Computed properties of Pb2Zn2S3Te (R-3m)

Pb2Zn2S3Te was derived from Pb2Hg2S3Te (R-3m; itself made from Pb4S3Se by substitution) by replacing Hg by Zn.

The DFT code relaxed the cell in PBE, with the DFT code's soft PAW datasets, plane waves to 420 eV, Gaussian smearing of 0.1 eV. A copy was also relaxed with the machine-learned potential MACE-MPA-0.

Computing times, on virtual CPUs of a shared Intel Xeon (Granite Rapids) server
Method | k-points | One run
PBE | 10×10×10 | 4 min on 1 CPU
MACE-MPA-0 | n/a | under 1 s on 1 CPU
One run is the wall time to compute the 8-atom cell from scratch, at fixed geometry with those k-points, plus any analysis of its bands, orbitals and charges, which differs between methods.

A machine-learned potential finds that this structure, once disturbed, distorts and gains at least 82 meV per atom. The density of states is a broadened average over interpolated bands, and can be 20% or more from the value at the Fermi level itself. The formation energy's elemental references include the S8 molecule.

Method | Formation energy (eV/atom) | Volume per atom (Å³) | Bulk modulus (GPa) | Density of states at E_F (states/eV per atom)
PBE | −0.403 | 23.44 | n/a | 0.07
MACE-MPA-0 | −0.409 | 23.40 | 55 | n/a

It has no band gap in PBE.

At 0 K, MACE-MPA-0 finds it unstable, with imaginary vibration at the zone centre (down to 27i cm⁻¹).

{"space_group": "R-3m (No. 166, hexagonal axes)", "abc_angstrom": [4.03, 4.03, 40.006], "angles": [90, 90, 120], "sites": [["S", "6c", 0, 0, 0.2587], ["S", "3b", 0, 0, 0.5], ["Te", "3a", 0, 0, 0], ["Zn", "6c", 0, 0, 0.3756], ["Pb", "6c", 0, 0, 0.1211]]}